Computed properties of Hg4SeTe3 (I-42m)

This crystal was derived from Hg4STe3 (I-42m; itself made from HgTe by substitution) by replacing S by Se.

Method
r2SCAN: meta-GGA DFT (VASP), gave the structure
PBEsol: plane-wave DFT (GPAW), relaxed for itself
PET-MAD-S 1.6: machine-learned potential, relaxed for itself

Computing times, on virtual CPUs of a shared server
Method | k-points | One run
r2SCAN (VASP) | 6×6×6 | not given
r2SCAN (GPAW) | 6×6×6 | 5.6 min on 8 CPUs
PBEsol (GPAW) | 6×6×6 | 3.5 min on 8 CPUs
SCAN (VASP) | 6×6×6 | not given
PET-MAD-S 1.6 | n/a | under 1 s on 1 CPU
One run is the wall time to compute the 8-atom cell from scratch, at fixed geometry with those k-points, plus any analysis of its bands, orbitals and charges, which differs between methods.

Structure
Tetragonal, I-42m (No. 121), with a = 6.484 Å, c = 12.950 Å
Se 2b (0, 0, 1/2)
Te 2a (0, 0, 0), 4d (0, 1/2, 1/4)
Hg 8i (0.241, 0.241, 0.3787)

Hg has 1 Se at 2.71 and 3 Te at 2.84 to 2.85 Å.

Properties
Formation energy (eV/atom): r2SCAN gives −0.202, PBEsol gives −0.183, PET-MAD-S 1.6 gives −0.218
Volume per atom (Å³): r2SCAN gives 34.03, PBEsol gives 33.09, PET-MAD-S 1.6 gives 34.06
Bulk modulus (GPa): PET-MAD-S 1.6 gives 40

It has no band gap in r2SCAN.

Stability
At 0 K, PET-MAD-S 1.6 finds no imaginary vibration in a supercell of 64 atoms.